Relaxed structures: GeO2

Biaxial strain was applied to GeO2 in the (001) plane. Positive strain is tensile. The atoms and the rest of the lattice relaxed, so that the only stress is the imposed one.

GeO2 (P41212), -0.8% biaxial strain in the (001) plane, relaxed in PBE (GPAW):
{"group": "P4_12_12", "cell": {"a": 5.038, "c": 7.345}, "sites": [["Ge", "4a", 0.1775, 0.8225, 0.25], ["O", "8b", 0.1678, 0.2263, 0.7925]]}

GeO2 (P41212), -1.6% biaxial strain in the (001) plane, relaxed in PBE (GPAW):
{"group": "P4_12_12", "cell": {"a": 4.997, "c": 7.374}, "sites": [["Ge", "4a", 0.1758, 0.8242, 0.25], ["O", "8b", 0.172, 0.2261, 0.7921]]}

GeO2 (P41212), -2.4% biaxial strain in the (001) plane, relaxed in PBE (GPAW):
{"group": "P4_12_12", "cell": {"a": 4.956, "c": 7.406}, "sites": [["Ge", "4a", 0.1743, 0.8257, 0.25], ["O", "8b", 0.1763, 0.226, 0.7918]]}

GeO2 (P41212), -2.4% biaxial strain in the (001) plane, other dimensions held, relaxed in PBE (GPAW):
{"group": "P4_12_12", "cell": {"a": 4.956, "c": 7.313}, "sites": [["Ge", "4a", 0.1724, 0.8276, 0.25], ["O", "8b", 0.1786, 0.225, 0.7898]]}
